Tetragonal FeCo2Ni from first principles

The starting structure is that of FeCo3 (P4/mmm), with 1/3 of the Co replaced by Ni in one ordered arrangement.

VASP relaxed the cell in PBE, with PBE PAW potentials (Fe, Co, Ni), a 500 eV cutoff, Gaussian smearing of 0.1 eV. A copy was also relaxed with the machine-learned potential PET-OMat-S.

Computing times, on virtual CPUs of a shared server
Method | k-points | One run
PBE (VASP) | 15×15×5 | 1.9 min on 1 CPU
revTPSS (VASP) | 15×15×5 | 13 min on 1 CPU
PET-OMat-S | n/a | under 1 s on 1 CPU
One run is the wall time to compute the 4-atom cell from scratch, at fixed geometry with those k-points, plus any analysis of its bands, orbitals and charges, which differs between methods.

The plasma energy is the unscreened one, from the bands' slopes on the Fermi surface, which was sampled on a fine grid of its own, and not on the k-mesh. It is not the plasmon's energy, which is shifted by transitions between bands. Among metals that have been measured, Drude fits to optical data mostly come within 10% of such values for simple and noble metals. They are up to about 40% lower for transition metals and their compounds, and lower still for strongly correlated ones. The mean over directions is a root mean square. Bulk FeCo2Ni was computed with parallel spins. At its relaxed geometry under PBE, the lower of two antiparallel starts ends about 70 meV per magnetic atom higher, and no other order was tried.

{"space_group": "P4mm (No. 99)", "abc_angstrom": [2.504, 2.504, 7.089], "angles": [90, 90, 90], "sites": [["Fe", "1a", 0, 0, 0.0006], ["Co", "1a", 0, 0, 0.4962], ["Co", "1b", 0.5, 0.5, 0.2577], ["Ni", "1b", 0.5, 0.5, 0.7455]]}

Property | PBE | PET-OMat-S
Formation energy (eV/atom) | −0.009 | −0.009
Spin moment per atom (μB) | 1.63 | n/a
Volume per atom (Å³) | 11.11 | 11.03
Drude plasma energy (mean over directions), in eV | 6.08 | n/a

It has no band gap in PBE. Local-orbital PBE in the program CP2K has no result, as it didn't converge within the allowed steps.

At 0 K, PET-OMat-S finds no imaginary vibration in a supercell of 64 atoms.